Computed properties of Al2In2BN2As3 (Pm)

This crystal was modelled from In4BP2As3 (R3m; itself made from InAs by substitution) by replacing P by N, then replacing 50% of the In by Al in an ordered pattern.

PBEsol: plane-wave DFT (VASP), gave the structure
HSE06: hybrid DFT (VASP), at the PBEsol geometry
r2SCAN: meta-GGA DFT (VASP), at the PBEsol geometry

Computing times, on virtual CPUs of a shared Intel Xeon server
Method | k-points | One run
PBEsol (VASP) | 8×5×2 | 3 min on 4 CPUs
r2SCAN (VASP) | 8×5×2 | 3.6 min on 6 CPUs
TM (VASP) | 8×5×2 | 31 min on 6 CPUs
HSE06 (VASP) | 10×6×2 | 85 min on 16 CPUs
One run is the wall time to compute the 20-atom cell from scratch, at fixed geometry with those k-points, plus any analysis of its bands, orbitals and charges, which differs between methods. HSE06 (VASP) takes its exact exchange from every second k-point along each axis.

HSE06 tends to make a metal's bands too wide and its moments too large, so a GGA is often nearer to measurement. The density of states is a broadened average over interpolated bands, and can be 20% or more from the value at the Fermi level itself.

Property | Method and value
Formation energy (eV/atom) | PBEsol gives −0.153
Volume per atom (Å³) | PBEsol gives 17.49
Density of states within 0.4 eV of E_F (states/eV per atom) | PBEsol gives 0.17, HSE06 gives 0.09, r2SCAN gives 0.13

It has no band gap in PBEsol. It has none in HSE06 either. The machine-learned potential SevenNet-0 has no result, as it relaxes the crystal to another structure.

The crystal is monoclinic (Pm). Its primitive cell in fractional coordinates:
a, b, c = 3.574, 6.283, 15.694 Å; α, β, γ = 96.88°, 90°, 90°
B 0 0.0463 0.1152
B 0.5 0.5313 0.1165
N 0 0.0375 0.0171
N 0.5 0.4846 0.019
N 0 0.2346 0.603
N 0.5 0.6851 0.612
As 0.5 0.0709 0.8283
As 0 0.6132 0.8076
As 0 0.8091 0.3961
As 0.5 0.2813 0.4215
As 0.5 0.8902 0.1645
As 0 0.3853 0.1657
Al 0.5 0.17 0.9862
Al 0.5 0.7439 0.732
Al 0.5 0.3707 0.5799
Al 0.5 0.9561 0.3257
In 0 0.6643 0.9738
In 0 0.2341 0.7415
In 0 0.8625 0.5648
In 0 0.4293 0.3297